Relaxed structures: KTlCl2

One point defect at a time was put into KTlCl2: K vacancy; Tl vacancy. The perfect cell has 28 atoms. Its lattice was held, and the atoms relaxed.

KTlCl2 (R-3m), relaxed in r2SCAN:
{"group": "R-3m", "cell": {"a": 4.485, "c": 22.236}, "sites": [["Cl", "6c", 0, 0, 0.2533], ["K", "3a", 0, 0, 0], ["Tl", "3b", 0, 0, 0.5]]}

KTlCl2 (R-3m), relaxed in r2SCAN+rVV10:
{"group": "R-3m", "cell": {"a": 4.429, "c": 22.095}, "sites": [["Cl", "6c", 0, 0, 0.2536], ["K", "3a", 0, 0, 0], ["Tl", "3b", 0, 0, 0.5]]}

A neutral K vacancy in KTlCl2 (R-3m), 28-atom cell, spin-polarized, relaxed in r2SCAN:
{"group": "R-3", "cell": {"a": 11.867, "c": 22.236}, "sites": [["Cl", "6c", 0, 0, 0.2557], ["Cl", "18f", 0.0459, 0.2413, 0.4163], ["Cl", "18f", 0.0613, 0.2686, 0.912], ["K", "18f", 0.0466, 0.2406, 0.6643], ["Tl", "3b", 0, 0, 0.5], ["Tl", "18f", 0.0499, 0.2291, 0.1631]]}

A neutral K vacancy in KTlCl2 (R-3m), 28-atom cell, spin-polarized, relaxed in PBEsol:
{"group": "R-3", "cell": {"a": 11.751, "c": 21.89}, "sites": [["Cl", "6c", 0, 0, 0.2544], ["Cl", "18f", 0.0461, 0.2411, 0.4169], ["Cl", "18f", 0.0606, 0.2666, 0.9114], ["K", "18f", 0.0471, 0.2412, 0.6644], ["Tl", "3b", 0, 0, 0.5], ["Tl", "18f", 0.0497, 0.2298, 0.1634]]}

A neutral K vacancy in KTlCl2 (R-3m), 28-atom cell, spin-polarized, relaxed in r2SCAN+rVV10:
{"group": "R-3", "cell": {"a": 11.718, "c": 22.095}, "sites": [["Cl", "6c", 0, 0, 0.2567], ["Cl", "18f", 0.0459, 0.2417, 0.4164], ["Cl", "18f", 0.0616, 0.2674, 0.9128], ["K", "18f", 0.0465, 0.2408, 0.6637], ["Tl", "3b", 0, 0, 0.5], ["Tl", "18f", 0.0505, 0.2282, 0.1632]]}

A neutral Tl vacancy in KTlCl2 (R-3m), 28-atom cell, relaxed in r2SCAN:
{"group": "R-3", "cell": {"a": 11.867, "c": 22.236}, "sites": [["Cl", "6c", 0, 0, 0.2533], ["Cl", "18f", 0.0465, 0.2389, 0.9193], ["Cl", "18f", 0.0537, 0.26, 0.4135], ["K", "3a", 0, 0, 0], ["K", "18f", 0.0512, 0.2326, 0.6614], ["Tl", "18f", 0.0503, 0.2425, 0.1672]]}

A neutral Tl vacancy in KTlCl2 (R-3m), 28-atom cell, relaxed in PBEsol:
{"group": "R-3", "cell": {"a": 11.751, "c": 21.89}, "sites": [["Cl", "6c", 0, 0, 0.2529], ["Cl", "18f", 0.046, 0.2384, 0.9183], ["Cl", "18f", 0.0535, 0.2613, 0.4142], ["K", "3a", 0, 0, 0], ["K", "18f", 0.0512, 0.2327, 0.6611], ["Tl", "18f", 0.0499, 0.2419, 0.1673]]}

A neutral Tl vacancy in KTlCl2 (R-3m), 28-atom cell, relaxed in r2SCAN+rVV10:
{"group": "R-3", "cell": {"a": 11.718, "c": 22.095}, "sites": [["Cl", "6c", 0, 0, 0.2536], ["Cl", "18f", 0.048, 0.2398, 0.9197], ["Cl", "18f", 0.0537, 0.2588, 0.4139], ["K", "3a", 0, 0, 0], ["K", "18f", 0.0505, 0.2324, 0.6612], ["Tl", "18f", 0.0497, 0.2415, 0.167]]}
